Crystal record: MnFe8 (I4/mmm)

The starting structure is a calculated one from the Alexandria database (agm003267023).

Method
Structure relaxed by PBEsol in our DFT code. Also run on that structure: the hybrid HSE06 (our DFT code) and r2SCAN (VASP). Relaxed separately: the machine-learned potential PET-OMat-S.

Computing times, on virtual CPUs of a shared AMD EPYC server
Method | k-points | One run
PBEsol (our DFT code) | 11×11×11 | 2 min on 1 CPU
r2SCAN (VASP) | 11×11×11 | not given
HSE06 (our DFT code) | 10×10×10 | 2 min on 16 CPUs
PET-OMat-S | n/a | under 1 s on 1 CPU
PBEsol+DMFT (w2dynamics) | 14×14×14 | not given
One run is the wall time to compute the 9-atom cell from scratch, at fixed geometry with those k-points, plus any analysis of its bands, orbitals and charges, which differs between methods. DMFT's k-points and times are for primitive cells, which can have fewer atoms, and one run covers its bands and all the iterations of its loop.

The formation energy's elemental references include antiferromagnetic fcc Mn. HSE06 tends to make a metal's bands too wide and its moments too large, so a GGA is often nearer to measurement. The density of states is a broadened average over interpolated bands, and can be 20% or more from the value at the Fermi level itself. Bulk MnFe8 was computed with parallel spins. At its relaxed geometry under PBEsol, the lower of two antiparallel starts ends about 50 meV per magnetic atom higher, and no other order was tried.

Properties
Formation energy (eV/atom): PBEsol gives 0.027, PET-OMat-S gives 0.022
Spin moment per atom (μB): PBEsol gives 1.95, HSE06 gives 2.82, r2SCAN gives 2.12
Volume per atom (Å³): PBEsol gives 10.80, PET-OMat-S gives 11.33
Bulk modulus (GPa): PBEsol gives 230, PET-OMat-S gives 147
Density of states at E_F (states/eV per atom): PBEsol gives 1.03, HSE06 gives 0.47, r2SCAN gives 0.49
Shear modulus (GPa): PBEsol gives 110, PET-OMat-S gives 82
Debye temperature from elasticity (K): PBEsol gives 540, PET-OMat-S gives 466
Highest phonon at Γ (cm⁻¹): PBEsol gives 317, PET-OMat-S gives 289

It has no band gap in PBEsol, and the states at the Fermi level are mainly Fe d and Mn d. It has none in HSE06 either. Dynamical mean-field theory (PBEsol+DMFT in w2dynamics; U = 6.6 eV and J = 0.82 eV on Fe d; U = 6 eV and J = 0.76 eV on Mn d) describes the paramagnet at 600 K. Such results depend on U and J. The paramagnet is a bad metal, in which d electrons of Fe scatter too strongly to form quasiparticles, so it has no mass enhancement. It has unscreened d moments of up to 1.7 μB.

Stability
At 0 K, PBEsol finds no imaginary vibration at the zone centre. In PBEsol it is unstable against its elements.

Structure
The crystal is tetragonal, I4/mmm (No. 139), with a = 8.366 Å, c = 2.776 Å. Its sites are Mn 2a (0, 0, 0); Fe 8h (0.334, 0.334, 0), 8i (0, 0.333, 0).